Relaxed structures: Cs3BrI2

Hydrostatic pressure was applied to Cs3BrI2. The atoms and the lattice relaxed at each pressure.

Cs3BrI2 (C2/m), at 1.5 GPa, relaxed in PBEsol (GPAW):
{"group": "C2/m", "cell": {"a": 18.248, "b": 6.082, "c": 10.543, "beta": 125.22}, "sites": [["Br", "4i", 0.166, 0.5, 0.9997], ["Cs", "4i", 0.0819, 0.5, 0.245], ["Cs", "4i", 0.0908, 0, 0.7613], ["Cs", "4i", 0.2496, 0, 0.2381], ["I", "2a", 0, 0, 0], ["I", "2d", 0, 0.5, 0.5], ["I", "4i", 0.1666, 0, 0.4993]]}

Cs3BrI2 (C2/m), at 3 GPa, relaxed in PBEsol (GPAW):
{"group": "C2/m", "cell": {"a": 17.875, "b": 5.958, "c": 10.329, "beta": 125.21}, "sites": [["Br", "4i", 0.1655, 0.5, 0.9997], ["Cs", "4i", 0.0818, 0.5, 0.2446], ["Cs", "4i", 0.0912, 0, 0.7619], ["Cs", "4i", 0.2496, 0, 0.2375], ["I", "2a", 0, 0, 0], ["I", "2d", 0, 0.5, 0.5], ["I", "4i", 0.1665, 0, 0.4989]]}

Cs3BrI2 (C2/m), at 6 GPa, relaxed in PBEsol (GPAW):
{"group": "C2/m", "cell": {"a": 17.354, "b": 5.785, "c": 10.033, "beta": 125.19}, "sites": [["Br", "4i", 0.1648, 0.5, 0.9997], ["Cs", "4i", 0.0817, 0.5, 0.2443], ["Cs", "4i", 0.0917, 0, 0.7626], ["Cs", "4i", 0.2496, 0, 0.2368], ["I", "2a", 0, 0, 0], ["I", "2d", 0, 0.5, 0.5], ["I", "4i", 0.1664, 0, 0.4983]]}
